Relaxed structures: Cd7S5Se2

Shear strain was applied to Cd7S5Se2 between [001] and [110]. The strain is the decrease of the right angle between them, in hundredths of a radian. Indices refer to the conventional cell of the ordered crystal (I-4m2). On the cubic axes of the simpler crystal in which S and Se aren't told apart, [001] is of the type <100> and [110] is of the type <100>. Only the atoms relaxed in the strained cells.

Cd7S5Se2 (I-4m2), +1.12% shear strain between [001] and [110], relaxed in PBEsol (VASP):
{"group": "C2", "cell": {"a": 5.91, "b": 5.91, "c": 20.817, "beta": 97.52}, "sites": [["Cd", "2a", 0, 0.4987, 0], ["Cd", "4c", 0.0692, 0.9987, 0.1385], ["Cd", "4c", 0.1374, 0.4988, 0.2773], ["Cd", "4c", 0.216, 0.9988, 0.4305], ["S", "2b", 0, 0.2507, 0.5], ["S", "4c", 0.1466, 0.2508, 0.7921], ["S", "4c", 0.2154, 0.7511, 0.9307], ["Se", "4c", 0.0733, 0.7521, 0.6461]]}

Cd7S5Se2 (I-4m2), +2.25% shear strain between [001] and [110], relaxed in PBEsol (VASP):
{"group": "C2", "cell": {"a": 5.91, "b": 5.91, "c": 20.785, "beta": 96.88}, "sites": [["Cd", "2a", 0, 0.4974, 0], ["Cd", "4c", 0.0689, 0.9973, 0.1385], ["Cd", "4c", 0.1364, 0.4976, 0.2773], ["Cd", "4c", 0.2167, 0.9977, 0.4304], ["S", "2b", 0, 0.2516, 0.5], ["S", "4c", 0.147, 0.2517, 0.7922], ["S", "4c", 0.2157, 0.752, 0.9308], ["Se", "4c", 0.0734, 0.7542, 0.6461]]}

Cd7S5Se2 (I-4m2), +3.38% shear strain between [001] and [110], relaxed in PBEsol (VASP):
{"group": "C2", "cell": {"a": 5.911, "b": 5.91, "c": 20.753, "beta": 96.25}, "sites": [["Cd", "2a", 0, 0.4962, 0], ["Cd", "4c", 0.0684, 0.996, 0.1385], ["Cd", "4c", 0.1355, 0.4964, 0.2773], ["Cd", "4c", 0.2172, 0.9964, 0.4304], ["S", "2b", 0, 0.2524, 0.5], ["S", "4c", 0.1476, 0.2527, 0.7922], ["S", "4c", 0.2159, 0.753, 0.9308], ["Se", "4c", 0.0736, 0.7561, 0.6461]]}
